Relaxed structures: GaAlAs2

One point defect at a time was put into GaAlAs2: Al vacancy (site 2 of 3); Al vacancy (site 3 of 3). The perfect cell has 36 atoms. Its lattice was held, and the atoms relaxed.

A neutral Al vacancy (site 2 of 3) in GaAlAs2 (P3m1), 36-atom cell, relaxed in r2SCAN (VASP):
{"group": "P31m", "cell": {"a": 6.926, "c": 19.769}, "sites": [["Al", "1a", 0, 0, 0.1683], ["Al", "2b", "1/3", "2/3", 0.1696], ["Al", "2b", "1/3", "2/3", 0.5017], ["Al", "3c", 0, 0.672, 0.3372], ["As", "1a", 0, 0, 0.0424], ["As", "1a", 0, 0, 0.3819], ["As", "1a", 0, 0, 0.7085], ["As", "2b", "1/3", "2/3", 0.0433], ["As", "2b", "1/3", "2/3", 0.3765], ["As", "2b", "1/3", "2/3", 0.7057], ["As", "3c", 0, 0.6656, 0.8748], ["As", "3c", 0, 0.668, 0.2105], ["As", "3c", 0, 0.6921, 0.5382], ["Ga", "1a", 0, 0, 0.8325], ["Ga", "2b", "1/3", "2/3", 0.8308], ["Ga", "3c", 0, 0.6659, 0], ["Ga", "3c", 0, 0.6694, 0.6616]]}

A neutral Al vacancy (site 2 of 3) in GaAlAs2 (P3m1), 36-atom cell, relaxed in PBEsol (GPAW):
{"group": "P31m", "cell": {"a": 6.945, "c": 19.811}, "sites": [["Al", "1a", 0, 0, 0.1685], ["Al", "2b", "1/3", "2/3", 0.1709], ["Al", "2b", "1/3", "2/3", 0.5023], ["Al", "3c", 0, 0.6759, 0.3387], ["As", "1a", 0, 0, 0.0425], ["As", "1a", 0, 0, 0.3889], ["As", "1a", 0, 0, 0.708], ["As", "2b", "1/3", "2/3", 0.0443], ["As", "2b", "1/3", "2/3", 0.3769], ["As", "2b", "1/3", "2/3", 0.7038], ["As", "3c", 0, 0.6649, 0.8744], ["As", "3c", 0, 0.669, 0.2118], ["As", "3c", 0, 0.7031, 0.5355], ["Ga", "1a", 0, 0, 0.8325], ["Ga", "2b", "1/3", "2/3", 0.8294], ["Ga", "3c", 0, 0.6653, 0.0001], ["Ga", "3c", 0, 0.6707, 0.6595]]}

A neutral Al vacancy (site 3 of 3) in GaAlAs2 (P3m1), 36-atom cell, relaxed in r2SCAN (VASP):
{"group": "P31m", "cell": {"a": 6.926, "c": 19.769}, "sites": [["Al", "1a", 0, 0, 0.4998], ["Al", "2b", "1/3", "2/3", 0.1688], ["Al", "2b", "1/3", "2/3", 0.4981], ["Al", "3c", 0, 0.6695, 0.3296], ["As", "1a", 0, 0, 0.0517], ["As", "1a", 0, 0, 0.3756], ["As", "1a", 0, 0, 0.7083], ["As", "2b", "1/3", "2/3", 0.043], ["As", "2b", "1/3", "2/3", 0.3728], ["As", "2b", "1/3", "2/3", 0.7094], ["As", "3c", 0, 0.6655, 0.5412], ["As", "3c", 0, 0.6684, 0.8769], ["As", "3c", 0, 0.6899, 0.2053], ["Ga", "1a", 0, 0, 0.8332], ["Ga", "2b", "1/3", "2/3", 0.8349], ["Ga", "3c", 0, 0.6657, 0.6661], ["Ga", "3c", 0, 0.6739, 0.0032]]}

A neutral Al vacancy (site 3 of 3) in GaAlAs2 (P3m1), 36-atom cell, relaxed in PBEsol (GPAW):
{"group": "P31m", "cell": {"a": 6.945, "c": 19.811}, "sites": [["Al", "1a", 0, 0, 0.4995], ["Al", "2b", "1/3", "2/3", 0.1702], ["Al", "2b", "1/3", "2/3", 0.4965], ["Al", "3c", 0, 0.6709, 0.3277], ["As", "1a", 0, 0, 0.059], ["As", "1a", 0, 0, 0.3751], ["As", "1a", 0, 0, 0.7078], ["As", "2b", "1/3", "2/3", 0.0442], ["As", "2b", "1/3", "2/3", 0.3708], ["As", "2b", "1/3", "2/3", 0.7099], ["As", "3c", 0, 0.6649, 0.5403], ["As", "3c", 0, 0.6696, 0.8782], ["As", "3c", 0, 0.7013, 0.203], ["Ga", "1a", 0, 0, 0.8331], ["Ga", "2b", "1/3", "2/3", 0.836], ["Ga", "3c", 0, 0.6651, 0.6658], ["Ga", "3c", 0, 0.6779, 0.005]]}
